Relaxed structures: SrAl4

A uniaxial stress strained SrAl4 along [001]. Positive strain is tensile. The atoms and the rest of the lattice relaxed, so that the only stress is the imposed one.

SrAl4 (I4/mmm), -3% uniaxial strain along [001], relaxed in PBE (VASP):
{"group": "I4/mmm", "cell": {"a": 4.496, "c": 10.922}, "sites": [["Al", "4d", 0, 0.5, 0.25], ["Al", "4e", 0, 0, 0.3828], ["Sr", "2a", 0, 0, 0]]}

SrAl4 (I4/mmm), -1.5% uniaxial strain along [001], relaxed in PBE (VASP):
{"group": "I4/mmm", "cell": {"a": 4.476, "c": 11.091}, "sites": [["Al", "4d", 0, 0.5, 0.25], ["Al", "4e", 0, 0, 0.3834], ["Sr", "2a", 0, 0, 0]]}

SrAl4 (I4/mmm), +1.5% uniaxial strain along [001], relaxed in PBE (VASP):
{"group": "I4/mmm", "cell": {"a": 4.438, "c": 11.429}, "sites": [["Al", "4d", 0, 0.5, 0.25], ["Al", "4e", 0, 0, 0.3841], ["Sr", "2a", 0, 0, 0]]}

SrAl4 (I4/mmm), +3% uniaxial strain along [001], relaxed in PBE (VASP):
{"group": "I4/mmm", "cell": {"a": 4.421, "c": 11.598}, "sites": [["Al", "4d", 0, 0.5, 0.25], ["Al", "4e", 0, 0, 0.3843], ["Sr", "2a", 0, 0, 0]]}

SrAl4 (I4/mmm), +3% uniaxial strain along [001], other dimensions held, relaxed in PBE (VASP):
{"group": "I4/mmm", "cell": {"a": 4.457, "c": 11.598}, "sites": [["Al", "4d", 0, 0.5, 0.25], ["Al", "4e", 0, 0, 0.3839], ["Sr", "2a", 0, 0, 0]]}
